Relaxed structures: Y2Rh3Ge

In Y2Rh3Ge, a fraction x of the Rh atoms was replaced by Co. Every composition used one cell of 6 atoms with 3 of these sites, and the atoms and the lattice relaxed.

Y2Rh3Ge (R-3m), relaxed in BEEF-vdW (VASP):
{"group": "R-3m", "cell": {"a": 5.617, "c": 11.97}, "sites": [["Ge", "3a", 0, 0, 0], ["Rh", "9d", 0, 0.5, 0.5], ["Y", "6c", 0, 0, 0.3708]]}

Y2Rh3Ge (R-3m), relaxed in HSE12 (our DFT code):
{"group": "R-3m", "cell": {"a": 5.593, "c": 11.617}, "sites": [["Ge", "3a", 0, 0, 0], ["Rh", "9d", 0, 0.5, 0.5], ["Y", "6c", 0, 0, 0.3685]]}

Y2CoRh2Ge (C2/m), relaxed in PBEsol (our DFT code):
{"group": "C2/m", "cell": {"a": 8.537, "b": 5.501, "c": 4.892, "beta": 120.09}, "sites": [["Co", "2c", 0, 0, 0.5], ["Ge", "2a", 0, 0, 0], ["Rh", "4e", 0.25, 0.25, 0], ["Y", "4i", 0.1313, 0.5, 0.3802]]}

Y2CoRh2Ge (C2/m), relaxed in BEEF-vdW (VASP):
{"group": "C2/m", "cell": {"a": 8.673, "b": 5.605, "c": 4.977, "beta": 120.04}, "sites": [["Co", "2c", 0, 0, 0.5], ["Ge", "2a", 0, 0, 0], ["Rh", "4e", 0.25, 0.25, 0], ["Y", "4i", 0.1326, 0.5, 0.38]]}

Y2CoRh2Ge (C2/m), relaxed in HSE06 (our DFT code):
{"group": "C2/m", "cell": {"a": 8.469, "b": 5.595, "c": 4.862, "beta": 118.51}, "sites": [["Co", "2c", 0, 0, 0.5], ["Ge", "2a", 0, 0, 0], ["Rh", "4e", 0.25, 0.25, 0], ["Y", "4i", 0.1351, 0.5, 0.3779]]}

Y2CoRh2Ge (C2/m), relaxed in HSE12 (our DFT code):
{"group": "C2/m", "cell": {"a": 8.457, "b": 5.604, "c": 4.831, "beta": 118.07}, "sites": [["Co", "2c", 0, 0, 0.5], ["Ge", "2a", 0, 0, 0], ["Rh", "4e", 0.25, 0.25, 0], ["Y", "4i", 0.1356, 0.5, 0.3774]]}

Y2Co2RhGe (C2/m), relaxed in HSE06 (our DFT code):
{"group": "C2/m", "cell": {"a": 8.099, "b": 5.32, "c": 5.129, "beta": 118.63}, "sites": [["Co", "4e", 0.25, 0.25, 0], ["Ge", "2a", 0, 0, 0], ["Rh", "2c", 0, 0, 0.5], ["Y", "4i", 0.1235, 0.5, 0.3553]]}

Y2Co3Ge (R-3m), relaxed in HSE12 (our DFT code):
{"group": "R-3m", "cell": {"a": 5.34, "c": 11.179}, "sites": [["Co", "9d", 0, 0.5, 0.5], ["Ge", "3a", 0, 0, 0], ["Y", "6c", 0, 0, 0.3682]]}
